Computed properties of Ru3Rh (Pmmn)

The starting structure is that of Ru (P6_3/mmc), with 1/4 of the Ru replaced by Rh in one ordered arrangement.

The geometry is from PBE (VASP, 450 eV cutoff) under symmetry constraints. Values from the machine-learned potential SevenNet-l3i5 follow a separate relaxation.

Computing times, on virtual CPUs of a shared server
Method | k-points | One run
PBE (VASP) | 13×8×4 | 2.7 min on 2 CPUs
SevenNet-l3i5 | n/a | under 1 s on 1 CPU
One run is the wall time to compute the 8-atom cell from scratch, at fixed geometry with those k-points, plus any analysis of its bands, orbitals and charges, which differs between methods.

The density of states is a broadened average over interpolated bands, and can be 20% or more from the value at the Fermi level itself.

The crystal is orthorhombic (Pmmn). Its primitive cell in extended XYZ format, in Å:
8
Lattice="2.7221 0 0 0 4.3034 0 0 0 9.4345" pbc="T T T"
Ru 1.361 2.152 6.672
Ru 0 2.152 4.332
Ru 1.361 0 5.102
Ru 0 0 2.763
Ru 0 2.152 9.032
Ru 1.361 0 0.402
Rh 0 0 7.461
Rh 1.361 2.152 1.973

Property | Method and value
Formation energy (eV/atom) | PBE gives 0.006, SevenNet-l3i5 gives 0.000
Volume per atom (Å³) | PBE gives 13.81, SevenNet-l3i5 gives 13.95
Bulk modulus (GPa) | SevenNet-l3i5 gives 285
Density of states at E_F (states/eV per atom) | PBE gives 1.01
Highest phonon at Γ (cm⁻¹) | PBE gives 246, SevenNet-l3i5 gives 230

It has no band gap in PBE, and the states at the Fermi level are mainly Ru d and Rh d.

At 0 K, PBE finds no imaginary vibration at the zone centre.